Relaxed structures: Al3Ni2

In Al3Ni2, one Ni atom in 12 was replaced by Li, Ga or Ge. All runs used one cell of 30 atoms, in which the atoms and the lattice relaxed.

Li substituting for Ni in Al3Ni2 (P-3m1), 1 in 12, relaxed in r2SCAN:
{"group": "P31m", "cell": {"a": 6.949, "c": 9.797}, "sites": [["Al", "1a", 0, 0, 0.3299], ["Al", "1a", 0, 0, 0.8209], ["Al", "2b", "1/3", "2/3", 0.3276], ["Al", "2b", "1/3", "2/3", 0.8237], ["Al", "3c", 0, 0.3337, 0.6763], ["Al", "3c", 0, 0.3463, 0.1782], ["Al", "3c", 0, 0.6607, 0.9897], ["Al", "3c", 0, 0.6666, 0.5018], ["Li", "1a", 0, 0, 0.0681], ["Ni", "1a", 0, 0, 0.5744], ["Ni", "2b", "1/3", "2/3", 0.074], ["Ni", "2b", "1/3", "2/3", 0.5746], ["Ni", "3c", 0, 0.3286, 0.9288], ["Ni", "3c", 0, 0.3335, 0.4276]]}

Li substituting for Ni in Al3Ni2 (P-3m1), 1 in 12, relaxed in PBEsol:
{"group": "P31m", "cell": {"a": 6.941, "c": 9.793}, "sites": [["Al", "1a", 0, 0, 0.329], ["Al", "1a", 0, 0, 0.8207], ["Al", "2b", "1/3", "2/3", 0.3272], ["Al", "2b", "1/3", "2/3", 0.8234], ["Al", "3c", 0, 0.3337, 0.6766], ["Al", "3c", 0, 0.3456, 0.1784], ["Al", "3c", 0, 0.6611, 0.9901], ["Al", "3c", 0, 0.6666, 0.5017], ["Li", "1a", 0, 0, 0.0682], ["Ni", "1a", 0, 0, 0.5739], ["Ni", "2b", "1/3", "2/3", 0.0737], ["Ni", "2b", "1/3", "2/3", 0.5743], ["Ni", "3c", 0, 0.3287, 0.9289], ["Ni", "3c", 0, 0.3335, 0.4279]]}

Ga substituting for Ni in Al3Ni2 (P-3m1), 1 in 12, relaxed in r2SCAN:
{"group": "P31m", "cell": {"a": 6.991, "c": 9.76}, "sites": [["Al", "1a", 0, 0, 0.3327], ["Al", "1a", 0, 0, 0.8131], ["Al", "2b", "1/3", "2/3", 0.3293], ["Al", "2b", "1/3", "2/3", 0.8234], ["Al", "3c", 0, 0.3344, 0.6755], ["Al", "3c", 0, 0.3562, 0.1801], ["Al", "3c", 0, 0.6504, 0.986], ["Al", "3c", 0, 0.6657, 0.5021], ["Ga", "1a", 0, 0, 0.0732], ["Ni", "1a", 0, 0, 0.5731], ["Ni", "2b", "1/3", "2/3", 0.074], ["Ni", "2b", "1/3", "2/3", 0.5758], ["Ni", "3c", 0, 0.3201, 0.9304], ["Ni", "3c", 0, 0.3325, 0.4269]]}

Ga substituting for Ni in Al3Ni2 (P-3m1), 1 in 12, relaxed in PBEsol:
{"group": "P31m", "cell": {"a": 6.984, "c": 9.757}, "sites": [["Al", "1a", 0, 0, 0.3322], ["Al", "1a", 0, 0, 0.8126], ["Al", "2b", "1/3", "2/3", 0.3292], ["Al", "2b", "1/3", "2/3", 0.823], ["Al", "3c", 0, 0.3345, 0.6758], ["Al", "3c", 0, 0.3559, 0.1804], ["Al", "3c", 0, 0.6505, 0.9859], ["Al", "3c", 0, 0.6657, 0.5023], ["Ga", "1a", 0, 0, 0.073], ["Ni", "1a", 0, 0, 0.5726], ["Ni", "2b", "1/3", "2/3", 0.0737], ["Ni", "2b", "1/3", "2/3", 0.5755], ["Ni", "3c", 0, 0.32, 0.9305], ["Ni", "3c", 0, 0.3326, 0.4274]]}

Ge substituting for Ni in Al3Ni2 (P-3m1), 1 in 12, relaxed in r2SCAN:
{"group": "P31m", "cell": {"a": 7.004, "c": 9.74}, "sites": [["Al", "1a", 0, 0, 0.333], ["Al", "1a", 0, 0, 0.8109], ["Al", "2b", "1/3", "2/3", 0.3295], ["Al", "2b", "1/3", "2/3", 0.8236], ["Al", "3c", 0, 0.3344, 0.6757], ["Al", "3c", 0, 0.3598, 0.1805], ["Al", "3c", 0, 0.6473, 0.9854], ["Al", "3c", 0, 0.6652, 0.5022], ["Ge", "1a", 0, 0, 0.0734], ["Ni", "1a", 0, 0, 0.5724], ["Ni", "2b", "1/3", "2/3", 0.0742], ["Ni", "2b", "1/3", "2/3", 0.576], ["Ni", "3c", 0, 0.3168, 0.9308], ["Ni", "3c", 0, 0.3316, 0.4265]]}

Ge substituting for Ni in Al3Ni2 (P-3m1), 1 in 12, relaxed in PBEsol:
{"group": "P31m", "cell": {"a": 6.997, "c": 9.739}, "sites": [["Al", "1a", 0, 0, 0.3324], ["Al", "1a", 0, 0, 0.8104], ["Al", "2b", "1/3", "2/3", 0.3295], ["Al", "2b", "1/3", "2/3", 0.8232], ["Al", "3c", 0, 0.3346, 0.676], ["Al", "3c", 0, 0.3596, 0.1809], ["Al", "3c", 0, 0.6473, 0.9852], ["Al", "3c", 0, 0.6652, 0.5024], ["Ge", "1a", 0, 0, 0.0729], ["Ni", "1a", 0, 0, 0.5718], ["Ni", "2b", "1/3", "2/3", 0.0739], ["Ni", "2b", "1/3", "2/3", 0.5757], ["Ni", "3c", 0, 0.3167, 0.9311], ["Ni", "3c", 0, 0.3316, 0.4271]]}
